Relaxed structures: MoReS2Te2

One point defect at a time was put into MoReS2Te2: S vacancy (next to 1 Mo and 2 Re); Te vacancy (next to 2 Mo and 1 Re). The perfect cell has 24 atoms. Its lattice was held, and the atoms relaxed.

A neutral S vacancy (next to 1 Mo and 2 Re) in MoReS2Te2 (Imm2), 24-atom cell, relaxed in r2SCAN:
23
Lattice="0 7.0273 0 7.3496 0 0 0 0 -10.3049" pbc="T T T"
Re 7.331 1.339 -9.314
Re 7.331 5.689 -9.314
S 5.468 0 -8.969
Te 5.513 3.514 -8.998
Te 1.715 3.514 -8.943
Te 0.035 1.742 -6.573
Te 0.035 5.285 -6.573
S 3.678 1.659 -6.452
S 3.678 5.369 -6.452
Mo 2.288 3.514 -6.128
Mo 5.086 3.514 -6.143
Re 3.688 2.138 -4.155
Re 3.688 4.889 -4.155
Te 1.912 0 -3.811
Te 5.478 0 -3.843
S 1.82 3.514 -3.838
S 5.552 3.514 -3.841
Te 3.658 1.729 -1.373
Te 3.658 5.298 -1.373
S 0.025 1.854 -1.283
S 0.025 5.173 -1.283
Mo 5.943 0 -0.985
Mo 1.373 0 -0.88

A neutral S vacancy (next to 1 Mo and 2 Re) in MoReS2Te2 (Imm2), 24-atom cell, relaxed in PBE:
23
Lattice="0 7.0679 0 7.3692 0 0 0 0 -10.326" pbc="T T T"
Re 7.354 1.349 -9.332
Re 7.354 5.719 -9.332
S 5.486 0 -8.98
Te 1.723 3.534 -8.97
Te 5.531 3.534 -9.019
Te 0.029 1.766 -6.583
Te 0.029 5.302 -6.583
S 3.682 1.67 -6.469
S 3.682 5.398 -6.469
Mo 5.099 3.534 -6.161
Mo 2.284 3.534 -6.145
Re 3.695 2.15 -4.163
Re 3.695 4.918 -4.163
Te 5.488 0 -3.85
Te 1.917 0 -3.817
S 1.82 3.534 -3.841
S 5.567 3.534 -3.848
Te 3.671 1.732 -1.369
Te 3.671 5.336 -1.369
S 0.033 1.86 -1.29
S 0.033 5.208 -1.29
Mo 5.957 0 -0.989
Mo 1.389 0 -0.885

A neutral Te vacancy (next to 2 Mo and 1 Re) in MoReS2Te2 (Imm2), 24-atom cell, relaxed in r2SCAN:
23
Lattice="0 7.0273 0 7.3496 0 0 0 0 -10.3049" pbc="T T T"
Re 0 1.33 -9.319
Re 0 5.615 -9.264
Te 1.794 3.478 -9.011
Te 5.555 3.478 -9.011
S 1.869 6.999 -8.984
S 5.48 6.999 -8.984
Te 0 1.815 -6.569
S 3.675 1.707 -6.493
Te 0 5.303 -6.511
S 3.675 5.425 -6.429
Mo 2.273 3.563 -6.154
Mo 5.076 3.563 -6.154
Re 3.675 2.159 -4.25
Re 3.675 4.896 -4.146
S 1.826 3.508 -3.836
S 5.523 3.508 -3.836
Te 1.966 0.062 -3.748
Te 5.384 0.062 -3.748
S 0 1.799 -1.308
S 0 5.125 -1.263
Te 3.675 5.314 -1.338
Mo 1.375 6.957 -0.964
Mo 5.974 6.957 -0.964

A neutral Te vacancy (next to 2 Mo and 1 Re) in MoReS2Te2 (Imm2), 24-atom cell, relaxed in PBE:
23
Lattice="0 7.0679 0 7.3692 0 0 0 0 -10.326" pbc="T T T"
Re 0 1.35 -9.341
Re 0 5.66 -9.28
Te 1.793 3.513 -9.025
Te 5.576 3.513 -9.025
S 1.878 7.051 -9
S 5.491 7.051 -9
Te 0 1.83 -6.576
S 3.685 1.717 -6.517
Te 0 5.328 -6.516
S 3.685 5.449 -6.44
Mo 2.273 3.579 -6.169
Mo 5.096 3.579 -6.169
Re 3.685 2.156 -4.259
Re 3.685 4.911 -4.149
Te 1.97 0.046 -3.761
Te 5.399 0.046 -3.761
S 1.829 3.511 -3.839
S 5.54 3.511 -3.839
S 0 1.809 -1.324
S 0 5.163 -1.265
Te 3.685 5.356 -1.337
Mo 1.385 7.003 -0.971
Mo 5.984 7.003 -0.971
